Relaxed structures: ZrI2Cl

In ZrI2Cl, one I atom in 16 (site 2 of 3) was replaced by S, Br or Te. All runs used one cell of 32 atoms, in which the atoms and the lattice relaxed.

ZrI2Cl (Amm2), relaxed in vdW-DF2 (VASP):
{"group": "Amm2", "cell": {"a": 6.624, "b": 12.584, "c": 7.529}, "sites": [["Cl", "4e", 0.5, 0.1429, 0.8525], ["I", "2a", 0, 0, 0.6753], ["I", "2b", 0.5, 0, 0.3364], ["I", "4d", 0, 0.1705, 0.1462], ["Zr", "4c", 0.2701, 0, 0.0001]]}

ZrI2Cl (Amm2), relaxed in HSE06+D3(BJ) (our DFT code):
{"group": "Amm2", "cell": {"a": 6.362, "b": 11.9, "c": 7.085}, "sites": [["Cl", "4e", 0.5, 0.1475, 0.8485], ["I", "2a", 0, 0, 0.6651], ["I", "2b", 0.5, 0, 0.3431], ["I", "4d", 0, 0.1735, 0.1534], ["Zr", "4c", 0.2693, 0, 0.9986]]}

S substituting for I (site 2 of 3) in ZrI2Cl (Amm2), 1 in 16, relaxed in r2SCAN+D3(BJ) (our DFT code):
{"group": "Amm2", "cell": {"a": 12.345, "b": 12.715, "c": 14.611}, "sites": [["Cl", "4c", 0.1384, 0, 0.8355], ["Cl", "4c", 0.1436, 0, 0.3149], ["Cl", "4c", 0.3588, 0, 0.5708], ["Cl", "4c", 0.3589, 0, 0.0712], ["I", "2a", 0, 0, 0.0796], ["I", "2b", 0.5, 0, 0.3299], ["I", "2b", 0.5, 0, 0.83], ["I", "4d", 0, 0.2385, 0.4164], ["I", "4e", 0.5, 0.2499, 0.6625], ["I", "8f", 0.1714, 0.2468, 0.6741], ["I", "8f", 0.3285, 0.2498, 0.9234], ["S", "2a", 0, 0, 0.6197], ["Zr", "4d", 0, 0.1158, 0.7518], ["Zr", "4d", 0, 0.122, 0.2476], ["Zr", "4e", 0.5, 0.1192, 0.4977], ["Zr", "4e", 0.5, 0.1192, 0.9978]]}

S substituting for I (site 2 of 3) in ZrI2Cl (Amm2), 1 in 16, relaxed in rVV10 (our DFT code):
{"group": "Amm2", "cell": {"a": 12.2, "b": 12.784, "c": 14.448}, "sites": [["Cl", "4c", 0.142, 0, 0.8365], ["Cl", "4c", 0.1475, 0, 0.3157], ["Cl", "4c", 0.3564, 0, 0.5729], ["Cl", "4c", 0.3565, 0, 0.0734], ["I", "2a", 0, 0, 0.0755], ["I", "2b", 0.5, 0, 0.3277], ["I", "2b", 0.5, 0, 0.8279], ["I", "4d", 0, 0.2382, 0.42], ["I", "4e", 0.5, 0.2499, 0.6686], ["I", "8f", 0.1753, 0.2469, 0.6715], ["I", "8f", 0.3247, 0.2498, 0.9206], ["S", "2a", 0, 0, 0.6154], ["Zr", "4d", 0, 0.1161, 0.7507], ["Zr", "4d", 0, 0.1225, 0.2472], ["Zr", "4e", 0.5, 0.123, 0.499], ["Zr", "4e", 0.5, 0.123, 0.9991]]}

S substituting for I (site 2 of 3) in ZrI2Cl (Amm2), 1 in 16, relaxed in vdW-DF2 (VASP):
{"group": "Amm2", "cell": {"a": 12.616, "b": 13.087, "c": 15.033}, "sites": [["Cl", "4c", 0.1386, 0, 0.8358], ["Cl", "4c", 0.1446, 0, 0.3137], ["Cl", "4c", 0.3588, 0, 0.5701], ["Cl", "4c", 0.3589, 0, 0.0704], ["I", "2a", 0, 0, 0.0799], ["I", "2b", 0.5, 0, 0.3297], ["I", "2b", 0.5, 0, 0.8299], ["I", "4d", 0, 0.2368, 0.4164], ["I", "4e", 0.5, 0.25, 0.6616], ["I", "8f", 0.1718, 0.2466, 0.675], ["I", "8f", 0.328, 0.2499, 0.924], ["S", "2a", 0, 0, 0.6213], ["Zr", "4d", 0, 0.115, 0.7516], ["Zr", "4d", 0, 0.122, 0.2479], ["Zr", "4e", 0.5, 0.1192, 0.4973], ["Zr", "4e", 0.5, 0.1193, 0.9973]]}

S substituting for I (site 2 of 3) in ZrI2Cl (Amm2), 1 in 16, relaxed in HSE06+D3(BJ) (our DFT code):
{"group": "Amm2", "cell": {"a": 11.936, "b": 12.618, "c": 14.135}, "sites": [["Cl", "4c", 0.1424, 0, 0.836], ["Cl", "4c", 0.1474, 0, 0.318], ["Cl", "4c", 0.3529, 0, 0.5729], ["Cl", "4c", 0.3532, 0, 0.0737], ["I", "2a", 0, 0, 0.077], ["I", "2b", 0.5, 0, 0.326], ["I", "2b", 0.5, 0, 0.8262], ["I", "4d", 0, 0.2401, 0.4201], ["I", "4e", 0.5, 0.2499, 0.6666], ["I", "8f", 0.1743, 0.2475, 0.6714], ["I", "8f", 0.3258, 0.2498, 0.921], ["S", "2a", 0, 0, 0.6153], ["Zr", "4d", 0, 0.1167, 0.7508], ["Zr", "4d", 0, 0.122, 0.2485], ["Zr", "4e", 0.5, 0.1169, 0.4985], ["Zr", "4e", 0.5, 0.117, 0.9986]]}

Br substituting for I (site 2 of 3) in ZrI2Cl (Amm2), 1 in 16, relaxed in r2SCAN+D3(BJ) (our DFT code):
{"group": "Amm2", "cell": {"a": 12.382, "b": 12.78, "c": 14.618}, "sites": [["Br", "2a", 0, 0, 0.6064], ["Cl", "4c", 0.1383, 0, 0.8253], ["Cl", "4c", 0.139, 0, 0.317], ["Cl", "4c", 0.3583, 0, 0.0725], ["Cl", "4c", 0.3583, 0, 0.5724], ["I", "2a", 0, 0, 0.0841], ["I", "2b", 0.5, 0, 0.3296], ["I", "2b", 0.5, 0, 0.8296], ["I", "4d", 0, 0.2454, 0.4197], ["I", "4e", 0.5, 0.25, 0.1618], ["I", "8f", 0.1723, 0.2467, 0.6738], ["I", "8f", 0.3298, 0.2499, 0.9241], ["Zr", "4d", 0, 0.1289, 0.7553], ["Zr", "4d", 0, 0.13, 0.25], ["Zr", "4e", 0.5, 0.1156, 0.9981], ["Zr", "4e", 0.5, 0.1157, 0.498]]}

Br substituting for I (site 2 of 3) in ZrI2Cl (Amm2), 1 in 16, relaxed in rVV10 (our DFT code):
{"group": "Amm2", "cell": {"a": 12.199, "b": 12.716, "c": 14.465}, "sites": [["Br", "2a", 0, 0, 0.5978], ["Cl", "4c", 0.1448, 0, 0.8277], ["Cl", "4c", 0.1453, 0, 0.3219], ["Cl", "4c", 0.3553, 0, 0.0746], ["Cl", "4c", 0.3554, 0, 0.5746], ["I", "2a", 0, 0, 0.0777], ["I", "2b", 0.5, 0, 0.3281], ["I", "2b", 0.5, 0, 0.8281], ["I", "4d", 0, 0.2462, 0.4213], ["I", "4e", 0.5, 0.2499, 0.1696], ["I", "8f", 0.1751, 0.2472, 0.6706], ["I", "8f", 0.3241, 0.25, 0.9208], ["Zr", "4d", 0, 0.123, 0.7534], ["Zr", "4d", 0, 0.1235, 0.2493], ["Zr", "4e", 0.5, 0.1223, 0.9998], ["Zr", "4e", 0.5, 0.1224, 0.4998]]}

Br substituting for I (site 2 of 3) in ZrI2Cl (Amm2), 1 in 16, relaxed in vdW-DF2 (VASP):
{"group": "Amm2", "cell": {"a": 12.652, "b": 13.162, "c": 15.037}, "sites": [["Br", "2a", 0, 0, 0.6075], ["Cl", "4c", 0.1379, 0, 0.8254], ["Cl", "4c", 0.1389, 0, 0.3163], ["Cl", "4c", 0.3578, 0, 0.0716], ["Cl", "4c", 0.358, 0, 0.5715], ["I", "2a", 0, 0, 0.0849], ["I", "2b", 0.5, 0, 0.3292], ["I", "2b", 0.5, 0, 0.8292], ["I", "4d", 0, 0.245, 0.4199], ["I", "4e", 0.5, 0.2499, 0.1608], ["I", "8f", 0.173, 0.2465, 0.6746], ["I", "8f", 0.3295, 0.2499, 0.9246], ["Zr", "4d", 0, 0.1299, 0.756], ["Zr", "4d", 0, 0.131, 0.2503], ["Zr", "4e", 0.5, 0.1152, 0.9976], ["Zr", "4e", 0.5, 0.1154, 0.4975]]}

Br substituting for I (site 2 of 3) in ZrI2Cl (Amm2), 1 in 16, relaxed in HSE06+D3(BJ) (our DFT code):
{"group": "Amm2", "cell": {"a": 11.962, "b": 12.651, "c": 14.155}, "sites": [["Br", "2a", 0, 0, 0.6021], ["Cl", "4c", 0.1435, 0, 0.8264], ["Cl", "4c", 0.1439, 0, 0.3201], ["Cl", "4c", 0.353, 0, 0.5737], ["Cl", "4c", 0.3532, 0, 0.0738], ["I", "2a", 0, 0, 0.0812], ["I", "2b", 0.5, 0, 0.3261], ["I", "2b", 0.5, 0, 0.8262], ["I", "4d", 0, 0.246, 0.424], ["I", "4e", 0.5, 0.25, 0.666], ["I", "8f", 0.1755, 0.2473, 0.6712], ["I", "8f", 0.3265, 0.25, 0.9212], ["Zr", "4d", 0, 0.1289, 0.7555], ["Zr", "4d", 0, 0.1299, 0.2513], ["Zr", "4e", 0.5, 0.1156, 0.4985], ["Zr", "4e", 0.5, 0.1158, 0.9986]]}

Te substituting for I (site 2 of 3) in ZrI2Cl (Amm2), 1 in 16, relaxed in r2SCAN+D3(BJ) (our DFT code):
{"group": "Amm2", "cell": {"a": 12.334, "b": 12.769, "c": 14.648}, "sites": [["Cl", "4c", 0.1378, 0, 0.8286], ["Cl", "4c", 0.1417, 0, 0.3212], ["Cl", "4c", 0.3588, 0, 0.5723], ["Cl", "4c", 0.3589, 0, 0.0727], ["I", "2a", 0, 0, 0.0831], ["I", "2b", 0.5, 0, 0.3319], ["I", "2b", 0.5, 0, 0.8321], ["I", "4d", 0, 0.2456, 0.415], ["I", "4e", 0.5, 0.2499, 0.6635], ["I", "8f", 0.173, 0.2483, 0.1764], ["I", "8f", 0.3286, 0.2499, 0.9254], ["Te", "2a", 0, 0, 0.5879], ["Zr", "4d", 0, 0.1177, 0.747], ["Zr", "4d", 0, 0.1215, 0.2505], ["Zr", "4e", 0.5, 0.1188, 0.4993], ["Zr", "4e", 0.5, 0.1189, 0.9993]]}

Te substituting for I (site 2 of 3) in ZrI2Cl (Amm2), 1 in 16, relaxed in rVV10 (our DFT code):
{"group": "Amm2", "cell": {"a": 12.188, "b": 12.84, "c": 14.494}, "sites": [["Cl", "4c", 0.1415, 0, 0.8301], ["Cl", "4c", 0.1453, 0, 0.322], ["Cl", "4c", 0.3565, 0, 0.5742], ["Cl", "4c", 0.3566, 0, 0.0747], ["I", "2a", 0, 0, 0.0788], ["I", "2b", 0.5, 0, 0.3297], ["I", "2b", 0.5, 0, 0.8299], ["I", "4d", 0, 0.2455, 0.4186], ["I", "4e", 0.5, 0.2498, 0.6694], ["I", "8f", 0.1768, 0.2485, 0.174], ["I", "8f", 0.3247, 0.2499, 0.9227], ["Te", "2a", 0, 0, 0.5833], ["Zr", "4d", 0, 0.1177, 0.7466], ["Zr", "4d", 0, 0.1222, 0.25], ["Zr", "4e", 0.5, 0.1227, 0.5004], ["Zr", "4e", 0.5, 0.1228, 0.0005]]}

Te substituting for I (site 2 of 3) in ZrI2Cl (Amm2), 1 in 16, relaxed in vdW-DF2 (VASP):
{"group": "Amm2", "cell": {"a": 12.606, "b": 13.152, "c": 15.103}, "sites": [["Cl", "4c", 0.1383, 0, 0.8282], ["Cl", "4c", 0.1421, 0, 0.3205], ["Cl", "4c", 0.3588, 0, 0.5714], ["Cl", "4c", 0.3589, 0, 0.0719], ["I", "2a", 0, 0, 0.0838], ["I", "2b", 0.5, 0, 0.3321], ["I", "2b", 0.5, 0, 0.8323], ["I", "4d", 0, 0.2446, 0.4147], ["I", "4e", 0.5, 0.2498, 0.6623], ["I", "8f", 0.1735, 0.2482, 0.1775], ["I", "8f", 0.3283, 0.2498, 0.9262], ["Te", "2a", 0, 0, 0.5889], ["Zr", "4d", 0, 0.1167, 0.7468], ["Zr", "4d", 0, 0.1216, 0.2509], ["Zr", "4e", 0.5, 0.1187, 0.4989], ["Zr", "4e", 0.5, 0.1187, 0.999]]}

Te substituting for I (site 2 of 3) in ZrI2Cl (Amm2), 1 in 16, relaxed in HSE06+D3(BJ) (our DFT code):
{"group": "Amm2", "cell": {"a": 11.92, "b": 12.669, "c": 14.164}, "sites": [["Cl", "4c", 0.1419, 0, 0.8308], ["Cl", "4c", 0.146, 0, 0.3226], ["Cl", "4c", 0.3529, 0, 0.5747], ["Cl", "4c", 0.3532, 0, 0.0749], ["I", "2a", 0, 0, 0.0799], ["I", "2b", 0.5, 0, 0.3278], ["I", "2b", 0.5, 0, 0.828], ["I", "4d", 0, 0.246, 0.4191], ["I", "4e", 0.5, 0.2499, 0.6674], ["I", "8f", 0.1755, 0.2485, 0.1734], ["I", "8f", 0.3259, 0.25, 0.9228], ["Te", "2a", 0, 0, 0.5845], ["Zr", "4d", 0, 0.1185, 0.7477], ["Zr", "4d", 0, 0.1219, 0.251], ["Zr", "4e", 0.5, 0.1163, 0.5], ["Zr", "4e", 0.5, 0.1167, 0.9999]]}
